Crystal record: Li3FeN2 (Ibam)

The starting structure is Materials Project mp-28628.

Structure relaxed by PBEsol in the program VASP. Relaxed separately: the machine-learned potential PET-OMat-S.

Computing times, on virtual CPUs of a shared server
Method | k-points | One run
PBEsol (VASP) | 8×8×8 | 3.5 min on 8 CPUs
PET-OMat-S | n/a | under 1 s on 1 CPU
One run is the wall time to compute the 12-atom cell from scratch, at fixed geometry with those k-points, plus any analysis of its bands, orbitals and charges, which differs between methods.

The density of states is a broadened average over interpolated bands, and can be 20% or more from the value at the Fermi level itself. The spins were started parallel, and another order may lie lower. The k-mesh alone can make changes of about 3% in the density of states, so its trend here is hardly resolved.

{"space_group": "Ibam (No. 72)", "abc_angstrom": [4.753, 9.399, 4.612], "angles": [90, 90, 90], "sites": [["Li", "4b", 0, 0.5, 0.25], ["Li", "8g", 0, 0.2572, 0.25], ["N", "8j", 0.2797, 0.3864, 0], ["Fe", "4a", 0, 0, 0.25]]}

Property | PBEsol | PET-OMat-S
Formation energy (eV/atom) | −0.499 | −0.451
Spin moment per atom (μB) | 0.12 | n/a
Volume per atom (Å³) | 8.58 | 9.06
Bulk modulus (GPa) | n/a | 95
Density of states within 0.4 eV of E_F (states/eV per atom) | 0.37 | n/a

It has no band gap in PBEsol, and the states at the Fermi level are mainly Fe d.

The measured lattice constant c is 4.792 Å (Popovich et al., 2021), while PBEsol gives 4.612 Å. The measured lattice constant a is 4.872 Å (Popovich et al., 2021), while PBEsol gives 4.753 Å. The measured lattice constant b is 9.677 Å (Popovich et al., 2021), while PBEsol gives 9.399 Å. The measured volume per atom is 9.41 Å³ (Popovich et al., 2021), while PBEsol gives 8.58 Å³.

At 0 K, PET-OMat-S finds no imaginary vibration in a supercell of 24 atoms.